Orthorhombic RuFe5Pt2 from first principles

The starting structure is that of Fe3Pt (P4/mmm), with 1/6 of the Fe replaced by Ru in one ordered arrangement.

Method
The geometry is from PBE (GPAW, 550 eV cutoff) under symmetry constraints. Single-point runs followed with r2SCAN (VASP). Values from the machine-learned potential MACE-MPA-0 follow a separate relaxation.

Computing times, on virtual CPUs of a shared server
Method | k-points | One run
PBE (GPAW) | 7×7×10 | 4.4 min on 8 CPUs
r2SCAN (VASP) | 7×7×10 | not given
MACE-MPA-0 | n/a | under 1 s on 1 CPU
One run is the wall time to compute the 8-atom cell from scratch, at fixed geometry with those k-points, plus any analysis of its bands, orbitals and charges, which differs between methods.

The density of states is a broadened average over interpolated bands, and can be 20% or more from the value at the Fermi level itself. The spins were started parallel, and another order may lie lower. The k-mesh alone can make changes of about 3% in the density of states, so its trend here is hardly resolved.

Structure
Orthorhombic, Cmmm (No. 65), with a = 7.425 Å, b = 7.554 Å, c = 3.761 Å
Fe 4e (1/4, 1/4, 0), 4h (0.245, 0, 1/2), 2b (0, 1/2, 0)
Ru 2a (0, 0, 0)
Pt 4j (0, 0.256, 1/2)

Properties
Formation energy (eV/atom): PBE gives −0.015, MACE-MPA-0 gives −0.041
Spin moment per atom (μB): PBE gives 1.66, r2SCAN gives 2.10
Volume per atom (Å³): PBE gives 13.19, MACE-MPA-0 gives 13.28
Bulk modulus (GPa): MACE-MPA-0 gives 188
Density of states at E_F (states/eV per atom): PBE gives 1.36, r2SCAN gives 0.97

It has no band gap in PBE, and the states at the Fermi level are mainly Fe d and Ru d.

Stability
At 0 K, MACE-MPA-0 finds no imaginary vibration in a supercell of 64 atoms.